Pb4CdHgS4Se2 (P1)

Pb4CdHgS4Se2 was modelled from Pb2CdS2Se (Cm; itself made from PbS by substitution) by replacing 50% of the Cd by Hg in an ordered pattern.

How was it computed?
The geometry is from r2SCAN (our DFT code, 500 eV cutoff). Values from the hybrid HSE06 (our DFT code) and PBEsol (our DFT code) follow a separate relaxation.

Computing times, on virtual CPUs of a shared AMD EPYC server
Method | k-points | One run
r2SCAN (our DFT code) | 4×5×3 | 2.4 min on 1 CPU
PBEsol (our DFT code) | 4×5×3 | 91 s on 1 CPU
GLLB-SC (GPAW) | 4×5×3 | not given
MS1 (VASP) | 4×5×3 | not given
HSE06 (our DFT code) | 3×3×2 | 74 s on 2 CPUs
HSE12 (VASP) | 3×3×2 | not given
One run is the wall time to compute the 12-atom cell from scratch, at fixed geometry with those k-points, plus any analysis of its bands, orbitals and charges, which differs between methods. Semilocal runs correct the energies, forces and stresses of HSE06 (our DFT code) for a coarse k-mesh, and a single run's time leaves them out.

Spin-orbit coupling is left out of the properties listed below, though the crystal holds Hg and Pb. The formation energy's elemental references include the S8 molecule. The HSE06 k-mesh is coarse, which can put its gap about 0.05 eV off.

Where are the atoms?
The crystal is triclinic (P1). Its primitive cell in extended XYZ format, in Å:
12
Lattice="-0.0021 4.4056 -4.3464 1.9989 -3.9051 -4.3279 -9.0904 0.007 0.0634" pbc="T T T"
S -5.606 0.879 -3.18
S -4.605 1.069 -7.51
S -7.014 -1.691 -5.952
S -8.03 2.471 -5.988
Se -3.183 3.637 -4.806
Se -2.174 -0.519 -4.778
Hg -5.53 -1.317 -1.664
Cd -4.51 -1.074 -6.032
Pb -7.079 0.522 -8.559
Pb -8.075 0.26 -4.218
Pb -2.95 1.498 -2.795
Pb -1.961 1.751 -7.14

What does the calculation predict?
Property | Method and value
Band gap (eV) | r2SCAN gives 0.75, HSE06 gives 1.26, PBEsol gives 0.19
Formation energy (eV/atom) | r2SCAN gives −0.578, HSE06 gives −0.503, PBEsol gives −0.445
Volume per atom (Å³) | r2SCAN gives 27.25, HSE06 gives 27.54, PBEsol gives 25.81
Bulk modulus (GPa) | PBEsol gives 39
Harmonic-mean electron mass (m_e) | r2SCAN gives 0.252
Shear modulus (GPa) | PBEsol gives 19

In r2SCAN the gap is indirect; the valence edge is mainly Se p and S p.

What is known of its stability?
At 0 K, r2SCAN finds no imaginary vibration at the zone centre.